NdTaFe4 (P-3m1)

The starting structure is that of ZrTiMn4 (P-3m1), with Zr replaced by Nd, Mn replaced by Fe, and Ti replaced by Ta.

Method
VASP relaxed the atoms and the lattice in PBE, with PBE PAW potentials (Fe_pv, Nd_3, Ta_pv), a 520 eV cutoff, Gaussian smearing of 0.1 eV and 6×6×3 k-points along the computed cell's own vectors. The spins are collinear and spin–orbit coupling is left out, so no moment has an orbital part. An atom's moment is the part within a sphere round it, so the atoms' moments needn't add up to the cell's. In a test, such moments on V to Ni lay typically 0.2 to 0.4 μB from measured ordered moments. In a test, a search of spin orders like the one below ended with antiparallel spins for three in four known antiferromagnets, and with parallel ones for seven in eight ferromagnets.

Computing times, on virtual CPUs of a shared server
Method | k-points | Work | Runs | Total CPU time
PBE (VASP) | 6×6×3 | 1 cell of 12 atoms, relaxed | 6 | 12 h
A total includes any relaxation, mostly from another method's geometry, and further runs for band edges, spin states, other properties or references, whose cells and meshes can differ.

The 4f electrons of Nd are frozen in the core, as in Nd³⁺, so no computed moment includes theirs. By Hund's rules the free ion has 3.27 μB, from spin and orbit together, and a crystal's field can lower that. The PBE formation energy is against the pure elements, each relaxed by the same method, and has no fitted corrections. In a test on known compounds, such values lay typically 0.05 eV per atom from measured enthalpies, and over 0.18 in one case of ten. It doesn't show whether the crystal is stable against other compounds.

Structure
The crystal is trigonal (P-3m1). Its 12-atom cell in extended XYZ format, in Å:
12
Lattice="4.986 0 0 -2.493 4.318 0 0 0 8.3886" pbc="T T T"
Fe 3.733 0.723 1.897
Fe 2.493 2.872 1.897
Fe 1.253 0.723 1.897
Fe -1.24 3.595 6.492
Fe 0 1.446 6.492
Fe 1.24 3.595 6.492
Fe 0 0 4.194
Fe 0 0 0
Nd 2.493 1.439 4.782
Nd 0 2.879 3.606
Ta 0 2.879 0.441
Ta 2.493 1.439 7.947

Spin moments in μB, without the 4f electrons of Nd, in the same order of atoms:
PBE: 1.91 1.91 1.91 1.91 1.91 1.91 2.12 1.99 −0.27 −0.27 −0.38 −0.38

Results
Property | Method and value
Net spin moment of the 12-atom cell, without the 4f electrons of Nd | PBE gives 13.46 μB
Formation energy | PBE gives 0.006 eV/atom
Volume | PBE gives 15.05 Å³ per atom

In PBE the state given has antiparallel spins that don't cancel, and no gap or one of under 0.1 eV. Its spins started with sizes of 3 μB on Fe. The crystal was first relaxed from a start with parallel spins, and two other patterns of signs were then tried at that geometry. The first state is the one given. The nearest other had antiparallel spins that cancel, and lay 22 meV per atom of Fe above it. An order that wasn't tried may lie lower. The relaxation kept the symmetry of the atoms and their starting spins. Any distortions of under 0.02 Å were then averaged out.